Y2GeSe (R-3m)

This crystal was derived from Y2GeTe (R-3m) by replacing Te by Se.

r2SCAN: meta-GGA DFT (our DFT code), gave the structure
HSE06: hybrid DFT (our DFT code), relaxed for itself
PBEsol: plane-wave DFT (our DFT code), relaxed for itself
MACE-MPA-0: machine-learned potential, relaxed for itself

Computing times, on virtual CPUs of a shared AMD EPYC server
Method | k-points | One run
r2SCAN (our DFT code) | 10×10×10 | 47 s on 1 CPU
r2SCAN (VASP) | 10×10×10 | not given
PBEsol (our DFT code) | 10×10×10 | 33 s on 1 CPU
rMS-RPBEl (VASP) | 10×10×10 | not given
rSCAN (VASP) | 10×10×10 | not given
HSE06 (our DFT code) | 8×8×8 | 37 s on 6 CPUs
HISS (our DFT code) | 8×8×8 | 36 s on 6 CPUs
MACE-MPA-0 | n/a | under 1 s on 1 CPU
One run is the wall time to compute the 4-atom cell from scratch, at fixed geometry with those k-points, plus any analysis of its bands, orbitals and charges, which differs between methods.

HSE06 tends to make a metal's bands too wide and its moments too large, so a GGA is often nearer to measurement. The density of states is a broadened average over interpolated bands, and can be 20% or more from the value at the Fermi level itself.

The crystal is trigonal (R-3m). Its primitive cell in JSON:
{"lattice_angstrom": [[2.065, 3.5767, 0.0], [-2.065, 3.5767, 0.0], [0.0, -2.3845, 6.8002]], "species": ["Ge", "Y", "Y", "Se"], "fractional": [[0.0, 0.0, 0.0], [0.255, 0.255, 0.765], [0.745, 0.745, 0.235], [0.5, 0.5, 0.5]]}

Formation energy (eV/atom): r2SCAN gives −1.646, HSE06 gives −1.604, PBEsol gives −1.462, MACE-MPA-0 gives −1.416
Volume per atom (Å³): r2SCAN gives 25.11, HSE06 gives 25.01, PBEsol gives 23.99, MACE-MPA-0 gives 25.29
Bulk modulus (GPa): HSE06 gives 69, PBEsol gives 73, MACE-MPA-0 gives 60
Density of states at E_F (states/eV per atom): r2SCAN gives 0.15, HSE06 gives 0.12, PBEsol gives 0.24
Shear modulus (GPa): HSE06 gives 47, PBEsol gives 43, MACE-MPA-0 gives 40
Debye temperature from elasticity (K): HSE06 gives 330, PBEsol gives 316, MACE-MPA-0 gives 304

It has no band gap in r2SCAN, and the states at the Fermi level are mainly Y d and Ge p. It has none in HSE06 or HISS either.

At 0 K, r2SCAN finds no imaginary vibration at the zone centre.